Relaxed structures: GaAl4Sb5

Films of GaAl4Sb5 with (100) faces were cut to different thicknesses. Each has the bulk's composition, and bare surfaces. Indices refer to the conventional cell of the ordered crystal (Imm2). On the cubic axes of the simpler crystal in which Al and Ga aren't told apart, (100) is of the type {110}. The in-plane lattice was held at the bulk's, and all atoms relaxed.

The (100) surface of GaAl4Sb5 (Imm2), 4.4 Å film, relaxed in PBEsol (VASP):
20
Lattice="6.1505 0 0 0 21.7737 0 0 0 15.18" pbc="T T F"
Sb 1.776 0 6.228
Sb 1.796 4.359 6.21
Sb 1.798 8.72 6.209
Sb 1.798 13.054 6.209
Sb 1.796 17.415 6.21
Al 2.82 2.18 7.339
Al 2.814 6.539 7.345
Ga 2.832 10.887 7.313
Al 2.814 15.234 7.345
Al 2.82 19.594 7.339
Al 5.89 4.347 7.835
Al 5.895 8.707 7.841
Al 5.895 13.067 7.841
Al 5.89 17.426 7.835
Ga 5.908 0 7.867
Sb 4.873 2.167 8.971
Sb 4.871 6.528 8.97
Sb 4.851 10.887 8.952
Sb 4.871 15.245 8.97
Sb 4.873 19.607 8.971

The (100) surface of GaAl4Sb5 (Imm2), 6.5 Å film, relaxed in PBEsol (VASP):
30
Lattice="6.1505 0 0 0 21.7737 0 0 0 17.36" pbc="T T F"
Sb 1.47 0 6.238
Sb 1.496 4.356 6.239
Sb 1.513 8.728 6.24
Sb 1.513 13.046 6.24
Sb 1.496 17.418 6.239
Al 2.813 2.17 6.98
Al 2.809 6.536 6.998
Ga 2.84 10.887 6.978
Al 2.809 15.238 6.998
Al 2.813 19.603 6.98
Ga 0.324 0 8.68
Sb 4.871 2.168 8.68
Al 0.337 4.343 8.68
Sb 4.882 6.521 8.68
Al 0.334 8.704 8.68
Sb 4.877 10.887 8.68
Al 0.334 13.07 8.68
Sb 4.882 15.253 8.68
Al 0.337 17.43 8.68
Sb 4.871 19.606 8.68
Al 2.813 2.17 10.38
Al 2.809 6.536 10.362
Ga 2.84 10.887 10.382
Al 2.809 15.238 10.362
Al 2.813 19.603 10.38
Sb 1.47 0 11.122
Sb 1.496 4.356 11.121
Sb 1.513 8.728 11.12
Sb 1.513 13.046 11.12
Sb 1.496 17.418 11.121

The (100) surface of GaAl4Sb5 (Imm2), 8.7 Å film, relaxed in PBEsol (VASP):
40
Lattice="6.1505 0 0 0 21.7737 0 0 0 19.54" pbc="T T F"
Sb 1.468 0 6.237
Sb 1.506 4.353 6.198
Sb 1.514 8.723 6.202
Sb 1.514 13.05 6.202
Sb 1.506 17.421 6.198
Al 2.734 2.174 7.098
Al 2.729 6.533 7.103
Ga 2.758 10.887 7.068
Al 2.729 15.24 7.103
Al 2.734 19.6 7.098
Al 0.208 4.346 8.539
Al 0.195 8.712 8.536
Al 0.195 13.061 8.536
Al 0.208 17.428 8.539
Ga 0.178 0 8.574
Sb 4.79 2.174 8.767
Sb 4.796 6.525 8.757
Sb 4.779 10.887 8.75
Sb 4.796 15.249 8.757
Sb 4.79 19.6 8.767
Sb 1.704 0 10.79
Sb 1.721 4.362 10.783
Sb 1.715 8.713 10.773
Sb 1.715 13.061 10.773
Sb 1.721 17.412 10.783
Al 3.27 2.175 11.005
Al 3.284 6.541 11.001
Ga 3.253 10.887 10.966
Al 3.284 15.233 11.001
Al 3.27 19.599 11.005
Al 5.804 4.353 12.437
Al 5.81 8.713 12.442
Al 5.81 13.06 12.442
Al 5.804 17.42 12.437
Ga 5.833 0 12.472
Sb 4.59 2.163 13.338
Sb 4.581 6.534 13.342
Sb 4.543 10.887 13.303
Sb 4.581 15.24 13.342
Sb 4.59 19.61 13.338
